Crystal record: InMnAu2 (Fm-3m)

InMnAu2 was built from MgMnAu2 (Fm-3m) by replacing Mg by In.

VASP relaxed the cell in PBEsol, with PBE PAW potentials (Mn_pv, In_d, Au), a 520 eV cutoff, Gaussian smearing of 0.1 eV. That geometry also served for the hybrid HSE06 (VASP) and r2SCAN+SOC (VASP).

Computing times, on virtual CPUs of a shared Intel Xeon server
Method | k-points | One run
PBEsol (VASP) | 9×9×9 | not given
r2SCAN (VASP) | 9×9×9 | not given
r2SCAN+SOC (VASP) | 9×9×9 | not given
TM (VASP) | 9×9×9 | not given
HSE06 (VASP) | 8×8×8 | not given
PBEsol+DMFT (w2dynamics) | 16×16×16 | 4.8 min on 8 CPUs
One run is the wall time to compute the 4-atom cell from scratch, at fixed geometry with those k-points, plus any analysis of its bands, orbitals and charges, which differs between methods. HSE06 (VASP) takes its exact exchange from every second k-point along each axis. DMFT's k-points and times are for primitive cells, which can have fewer atoms, and one run covers its bands and all the iterations of its loop.

PBEsol: This metal's shear constants change too much with the k-mesh or smearing to give. The formation energy's elemental references include antiferromagnetic fcc Mn. HSE06 tends to make a metal's bands too wide and its moments too large, so a GGA is often nearer to measurement. The density of states is a broadened average over interpolated bands, and can be 20% or more from the value at the Fermi level itself. Bulk InMnAu2 was computed with parallel spins. At its relaxed geometry under PBEsol, the lower of two antiparallel starts ends about 35 meV per magnetic atom higher, and no other order was tried.

Property | PBEsol | HSE06 | r2SCAN+SOC
Formation energy (eV/atom) | −0.072 | n/a | n/a
Spin moment per atom (μB) | 0.99 | 1.09 | 1.04
Volume per atom (Å³) | 17.29 | n/a | n/a
Density of states at E_F (states/eV per atom) | 0.41 | 0.26 | 0.34
Highest phonon at Γ (cm⁻¹) | 145 | n/a | n/a

It has no band gap in PBEsol, and the states at the Fermi level are mainly Mn d and Au d. It has none in HSE06 either. r2SCAN in the program VASP disagrees on the formation energy, giving −0.263 eV/atom. Dynamical mean-field theory (PBEsol+DMFT in w2dynamics; U = 6 eV and J = 0.76 eV on Mn d) describes the paramagnet at 600 K. Such results depend on U and J. The paramagnet is a metal whose carriers scatter strongly off the large moments of Mn, so no mass enhancement is given. It has unscreened d moments of up to 3.8 μB.

At 0 K, the machine-learned potential SevenNet-l3i5 finds almost no stiffness against one strain.

The crystal is cubic (Fm-3m). Its primitive cell in extended XYZ format, in Å:
4
Lattice="0 3.258 3.258 3.258 0 3.258 3.258 3.258 0" pbc="T T T"
In 0 0 0
Mn 3.258 3.258 3.258
Au 1.629 1.629 1.629
Au 4.887 4.887 4.887